Monoclinic Cs2Rb3H5 from first principles

Cs2Rb3H5 was derived from K2Na3H5 (C2/m) by replacing K by Cs, then replacing Na by Rb.

Method
r2SCAN: meta-GGA DFT (our DFT code), gave the structure
HSE06: hybrid DFT (our DFT code), at the r2SCAN geometry
PBEsol: plane-wave DFT (our DFT code), relaxed for itself
mTASK: meta-GGA DFT (VASP), at the r2SCAN geometry

Computing times, on virtual CPUs of a shared AMD EPYC server
Method | k-points | One run
r2SCAN (our DFT code) | 6×6×6 | 89 s on 1 CPU
PBEsol (our DFT code) | 6×6×6 | 64 s on 1 CPU
r2SCAN+D4 (our DFT code) | 6×6×6 | 56 s on 1 CPU
mTASK (VASP) | 6×6×6 | not given
HSE06 (our DFT code) | 3×3×3 | 38 s on 1 CPU
DD-r2SCANH (our DFT code) | 3×3×3 | 89 s on 1 CPU
One run is the wall time to compute the 10-atom cell from scratch, at fixed geometry with those k-points, plus any analysis of its bands, orbitals and charges, which differs between methods. One run of DD-r2SCANH (our DFT code) leaves out the run for its permittivity.

mTASK is a more strongly nonlocal form of the meta-GGA TASK, made for the gaps of low-dimensional materials.

Properties
Property | Method and value
Band gap (eV) | r2SCAN gives 3.09, HSE06 gives 3.66, PBEsol gives 2.50, mTASK gives 6.85
Formation energy (eV/atom) | r2SCAN gives −0.238, PBEsol gives −0.173
Volume per atom (Å³) | r2SCAN gives 29.62, PBEsol gives 28.20
Bulk modulus (GPa) | PBEsol gives 11
Long-wavelength refractive index | r2SCAN gives 1.65, PBEsol gives 1.75
Shear modulus (GPa) | PBEsol gives 7
Debye temperature from elasticity (K) | PBEsol gives 161

In r2SCAN the gap is direct; the valence edge is mainly H s. The machine-learned potential MACE-MPA-0 has no result, as it relaxes the parent to another structure.

Stability
At 0 K, r2SCAN finds a vibration that is very soft or unstable.

Structure
The crystal is monoclinic (C2/m). Its primitive cell in fractional coordinates:
a, b, c = 4.307, 7.959, 9.309 Å; α, β, γ = 79.1°, 103.38°, 105.7°
H 0.5 0.5 0.5
H 0.8007 0.9107 0.6907
H 0.1993 0.0893 0.3093
H 0.5937 0.2749 0.9124
H 0.4063 0.7251 0.0876
Rb 0 0 0
Rb 0.6124 0.8478 0.3769
Rb 0.3876 0.1522 0.6231
Cs 0.8234 0.4183 0.2285
Cs 0.1766 0.5817 0.7715

Cs has 7 H at 3.20 to 3.39 Å.